Relaxed structures: Mg5In

In Mg5In, one In atom in 6 was replaced by Si, Cd or Sn. All runs used one cell of 36 atoms, in which the atoms and the lattice relaxed.

Mg5In (P-62m), relaxed in r2SCAN (VASP):
{"group": "P-62m", "cell": {"a": 5.499, "c": 5.123}, "sites": [["In", "1b", 0, 0, 0.5], ["Mg", "2d", "1/3", "2/3", 0.5], ["Mg", "3f", 0, 0.6685, 0]]}

Si substituting for In in Mg5In (P-62m), 1 in 6, relaxed in r2SCAN (VASP):
{"group": "P-6m2", "cell": {"a": 9.485, "c": 10.194}, "sites": [["In", "1a", 0, 0, 0], ["In", "1c", "1/3", "2/3", 0], ["In", "1d", "1/3", "2/3", 0.5], ["In", "1e", "2/3", "1/3", 0], ["In", "1f", "2/3", "1/3", 0.5], ["Mg", "6l", 0.0011, 0.3336, 0], ["Mg", "6m", 0.329, 0.0014, 0.5], ["Mg", "6n", 0.1087, 0.2175, 0.2548], ["Mg", "6n", 0.1116, 0.5558, 0.2509], ["Mg", "6n", 0.4454, 0.2227, 0.2494], ["Si", "1b", 0, 0, 0.5]]}

Si substituting for In in Mg5In (P-62m), 1 in 6, relaxed in PBEsol (VASP):
{"group": "P-6m2", "cell": {"a": 9.476, "c": 10.204}, "sites": [["In", "1a", 0, 0, 0], ["In", "1c", "1/3", "2/3", 0], ["In", "1d", "1/3", "2/3", 0.5], ["In", "1e", "2/3", "1/3", 0], ["In", "1f", "2/3", "1/3", 0.5], ["Mg", "6l", 0.001, 0.3336, 0], ["Mg", "6m", 0.3289, 0.0013, 0.5], ["Mg", "6n", 0.1088, 0.2177, 0.2549], ["Mg", "6n", 0.1116, 0.5558, 0.2508], ["Mg", "6n", 0.4453, 0.2227, 0.2493], ["Si", "1b", 0, 0, 0.5]]}

Cd substituting for In in Mg5In (P-62m), 1 in 6, relaxed in r2SCAN (VASP):
{"group": "P-6m2", "cell": {"a": 9.544, "c": 10.143}, "sites": [["Cd", "1b", 0, 0, 0.5], ["In", "1a", 0, 0, 0], ["In", "1c", "1/3", "2/3", 0], ["In", "1d", "1/3", "2/3", 0.5], ["In", "1e", "2/3", "1/3", 0], ["In", "1f", "2/3", "1/3", 0.5], ["Mg", "6l", 0.0003, 0.3328, 0], ["Mg", "6m", 0.3319, 0.0001, 0.5], ["Mg", "6n", 0.1098, 0.2195, 0.2517], ["Mg", "6n", 0.1123, 0.5562, 0.2505], ["Mg", "6n", 0.4456, 0.2228, 0.2498]]}

Cd substituting for In in Mg5In (P-62m), 1 in 6, relaxed in PBEsol (VASP):
{"group": "P-6m2", "cell": {"a": 9.532, "c": 10.156}, "sites": [["Cd", "1a", 0, 0, 0], ["In", "1b", 0, 0, 0.5], ["In", "1c", "1/3", "2/3", 0], ["In", "1d", "1/3", "2/3", 0.5], ["In", "1e", "2/3", "1/3", 0], ["In", "1f", "2/3", "1/3", 0.5], ["Mg", "6l", 0.3318, 0.0002, 0], ["Mg", "6m", 0.0004, 0.3328, 0.5], ["Mg", "6n", 0.1096, 0.2191, 0.2481], ["Mg", "6n", 0.1125, 0.5563, 0.2495], ["Mg", "6n", 0.4459, 0.2229, 0.2502]]}

Sn substituting for In in Mg5In (P-62m), 1 in 6, relaxed in r2SCAN (VASP):
{"group": "P-6m2", "cell": {"a": 9.527, "c": 10.266}, "sites": [["In", "1a", 0, 0, 0], ["In", "1c", "1/3", "2/3", 0], ["In", "1d", "1/3", "2/3", 0.5], ["In", "1e", "2/3", "1/3", 0], ["In", "1f", "2/3", "1/3", 0.5], ["Mg", "6l", 0.334, 0, 0], ["Mg", "6m", 0.3342, 0.0004, 0.5], ["Mg", "6n", 0.111, 0.222, 0.2488], ["Mg", "6n", 0.112, 0.556, 0.2498], ["Mg", "6n", 0.4454, 0.2227, 0.2498], ["Sn", "1b", 0, 0, 0.5]]}

Sn substituting for In in Mg5In (P-62m), 1 in 6, relaxed in PBEsol (VASP):
{"group": "P-6m2", "cell": {"a": 9.522, "c": 10.267}, "sites": [["In", "1a", 0, 0, 0], ["In", "1c", "1/3", "2/3", 0], ["In", "1d", "1/3", "2/3", 0.5], ["In", "1e", "2/3", "1/3", 0], ["In", "1f", "2/3", "1/3", 0.5], ["Mg", "6l", 0.3341, 0.0001, 0], ["Mg", "6m", 0.3343, 0.0003, 0.5], ["Mg", "6n", 0.1111, 0.2223, 0.2488], ["Mg", "6n", 0.112, 0.556, 0.2498], ["Mg", "6n", 0.4454, 0.2227, 0.2498], ["Sn", "1b", 0, 0, 0.5]]}
